Relaxed structures: AlAs

Films of AlAs with (10-10) faces were cut to different thicknesses. Each has the bulk's composition, and bare surfaces. The in-plane lattice was held at the bulk's, and all atoms relaxed.

The (10-10) surface of AlAs (P63mc), 6.9 Å film, relaxed in PBEsol (VASP):
8
Lattice="4.0084 0 0 0 6.5868 0 0 0 17.6286" pbc="T T F"
As 2.004 4.076 6.242
Al 2.004 6.282 7.106
Al 0 3.493 7.553
As 0 0.956 7.667
As 0 4.25 9.961
Al 0 0.199 10.075
Al 2.004 2.989 10.522
As 2.004 0.782 11.386

The (10-10) surface of AlAs (P63mc), 13.9 Å film, relaxed in PBEsol (VASP):
16
Lattice="4.0084 0 0 0 6.5868 0 0 0 24.5715" pbc="T T F"
As 2.004 4.007 6.242
Al 2.004 6.21 7.089
As 0 0.902 7.647
Al 0 3.439 7.563
As 0 4.165 9.939
Al 0 0.051 9.996
As 2.004 0.89 11.143
Al 2.004 3.363 11.108
As 2.004 4.183 13.429
Al 2.004 0.069 13.464
As 0 0.872 14.632
Al 0 3.345 14.576
As 0 4.196 16.924
Al 0 0.145 17.008
Al 2.004 2.917 17.483
As 2.004 0.713 18.33

The (10-10) surface of AlAs (P63mc), 17.4 Å film, relaxed in PBEsol (VASP):
20
Lattice="4.0084 0 0 0 6.5868 0 0 0 28.043" pbc="T T F"
As 2.004 3.994 6.243
Al 2.004 6.197 7.088
As 0 0.89 7.646
Al 0 3.426 7.565
As 0 4.152 9.941
Al 0 0.038 9.993
As 2.004 0.88 11.139
Al 2.004 3.354 11.113
As 2.004 4.164 13.436
Al 2.004 0.043 13.452
As 0 0.87 14.607
Al 0 3.336 14.591
Al 0 0.06 16.93
As 0 4.173 16.904
Al 2.004 3.331 18.05
As 2.004 0.859 18.102
As 2.004 4.183 20.397
Al 2.004 0.133 20.478
Al 0 2.904 20.955
As 0 0.7 21.8
